Relaxed structures: Mo2S2SeTe

In Mo2S2SeTe, a fraction x of the Mo atoms was replaced by Ti. Every composition used one cell of 12 atoms with 4 of these sites, and the atoms and the lattice relaxed.

Mo2S2SeTe (Pm), relaxed in r2SCAN+D3(BJ):
{"group": "Pm", "cell": {"a": 5.675, "b": 3.295, "c": 6.907, "beta": 107.53}, "sites": [["Mo", "1a", 0.6739, 0, 0.9938], ["Mo", "1b", 0.1548, 0.5, 0.9939], ["S", "1b", 0.7451, 0.5, 0.7616], ["S", "1b", 0.9151, 0.5, 0.2258], ["Se", "1a", 0.2404, 0, 0.7461], ["Te", "1a", 0.438, 0, 0.2808]]}

Mo2S2SeTe (Pm), relaxed in rVV10:
{"group": "Pm", "cell": {"a": 5.762, "b": 3.35, "c": 6.955, "beta": 107.87}, "sites": [["Mo", "1a", 0.6743, 0, 0.9938], ["Mo", "1b", 0.1545, 0.5, 0.9938], ["S", "1b", 0.7433, 0.5, 0.7596], ["S", "1b", 0.9167, 0.5, 0.2279], ["Se", "1a", 0.2381, 0, 0.7425], ["Te", "1a", 0.4404, 0, 0.2843]]}

TiMo3S4Se2Te2 (Cm), relaxed in rVV10:
{"group": "Cm", "cell": {"a": 11.746, "b": 6.799, "c": 7.432, "beta": 119.84}, "sites": [["Mo", "2a", 0.3445, 0.5, 0.0063], ["Mo", "4b", 0.0768, 0.2536, 0.0073], ["S", "4b", 0.3423, 0.2501, 0.7671], ["S", "4b", 0.4927, 0.251, 0.2451], ["Se", "2a", 0.2466, 0, 0.2534], ["Se", "2a", 0.25, 0.5, 0.2585], ["Te", "2a", 0.0774, 0, 0.7166], ["Te", "2a", 0.0784, 0.5, 0.7145], ["Ti", "2a", 0.3448, 0, 0.0077]]}

TiMoS2SeTe (Pm), relaxed in r2SCAN+D3(BJ):
{"group": "Pm", "cell": {"a": 5.907, "b": 3.358, "c": 6.656, "beta": 107.86}, "sites": [["Mo", "1b", 0.1435, 0.5, 0.9917], ["S", "1b", 0.7467, 0.5, 0.7509], ["S", "1b", 0.912, 0.5, 0.2353], ["Se", "1a", 0.2481, 0, 0.7502], ["Te", "1a", 0.4252, 0, 0.2815], ["Ti", "1a", 0.6918, 0, 0.9925]]}

TiMoS2SeTe (Pm), relaxed in rVV10:
{"group": "Pm", "cell": {"a": 5.99, "b": 3.411, "c": 6.712, "beta": 108.06}, "sites": [["Mo", "1b", 0.1432, 0.5, 0.9914], ["S", "1b", 0.7455, 0.5, 0.7497], ["S", "1b", 0.9121, 0.5, 0.2363], ["Se", "1a", 0.2477, 0, 0.7476], ["Te", "1a", 0.4271, 0, 0.2844], ["Ti", "1a", 0.6918, 0, 0.9926]]}

Ti3MoS4Se2Te2 (Cm), spin-polarized, relaxed in rVV10:
{"group": "Cm", "cell": {"a": 12.09, "b": 6.843, "c": 7.569, "beta": 120.97}, "sites": [["Mo", "2a", 0.1756, 0.5, 0.9985], ["S", "2a", 0.2535, 0, 0.7529], ["S", "2a", 0.2554, 0.5, 0.7605], ["S", "2a", 0.4051, 0, 0.2231], ["S", "2a", 0.4106, 0.5, 0.2338], ["Se", "4b", 0.0007, 0.2542, 0.7499], ["Te", "4b", 0.1764, 0.25, 0.2875], ["Ti", "2a", 0.1667, 0, 0.9696], ["Ti", "4b", 0.4068, 0.2514, 0.9954]]}

Ti2S2SeTe (Pm), relaxed in r2SCAN+D3(BJ):
{"group": "Pm", "cell": {"a": 6.039, "b": 3.38, "c": 6.882, "beta": 108.47}, "sites": [["S", "1b", 0.7497, 0.5, 0.7644], ["S", "1b", 0.9129, 0.5, 0.222], ["Se", "1a", 0.2507, 0, 0.7553], ["Te", "1a", 0.4364, 0, 0.2832], ["Ti", "1a", 0.6755, 0, 0.997], ["Ti", "1b", 0.1421, 0.5, 0.9801]]}

Ti2S2SeTe (Pm), relaxed in rVV10:
{"group": "Pm", "cell": {"a": 6.13, "b": 3.407, "c": 6.939, "beta": 108.73}, "sites": [["S", "1b", 0.7493, 0.5, 0.7625], ["S", "1b", 0.9137, 0.5, 0.2235], ["Se", "1a", 0.2515, 0, 0.7528], ["Te", "1a", 0.4377, 0, 0.2879], ["Ti", "1a", 0.6766, 0, 0.9982], ["Ti", "1b", 0.1386, 0.5, 0.977]]}
